Crystal record: B5N3As2 (R3m)

The starting structure is that of BN (F-43m), with 2/5 of the N replaced by As in one ordered arrangement.

We optimised the atoms and lattice with plane-wave PBEsol in VASP, keeping the symmetry. For comparison we relaxed it with the machine-learned potential PET-OMat-S.

Computing times, on virtual CPUs of a shared server
Method | k-points | One run
PBEsol (VASP) | 12×12×12 | 3.4 min on 1 CPU
LAK (VASP) | 12×12×12 | 6.9 min on 2 CPUs
PET-OMat-S | n/a | under 1 s on 1 CPU
One run is the wall time to compute the 10-atom cell from scratch, at fixed geometry with those k-points, plus any analysis of its bands, orbitals and charges, which differs between methods.

The density of states is a broadened average over interpolated bands, and can be 20% or more from the value at the Fermi level itself.

The crystal is trigonal (R3m). Its primitive cell in POSCAR format:
B5N3As2
1.0
-2.9077 0 0
-1.4539 -2.5182 0
1.4539 0.8394 12.0057
B N As
5 3 2
Direct
0.0159 0.0159 0.0478
0.601 0.601 0.8031
0.1854 0.1854 0.5562
0.7959 0.7959 0.3877
0.4061 0.4061 0.2183
0.8387 0.8387 0.516
0.4486 0.4486 0.3459
0.0587 0.0587 0.176
0.6566 0.6566 0.9698
0.243 0.243 0.7291

Property | PBEsol | PET-OMat-S
Formation energy (eV/atom) | −0.142 | −0.075
Bulk modulus (GPa) | n/a | 192
Density of states within 0.4 eV of E_F (states/eV per atom) | 0.08 | n/a

At 0 K, PET-OMat-S finds no imaginary vibration in a supercell of 40 atoms.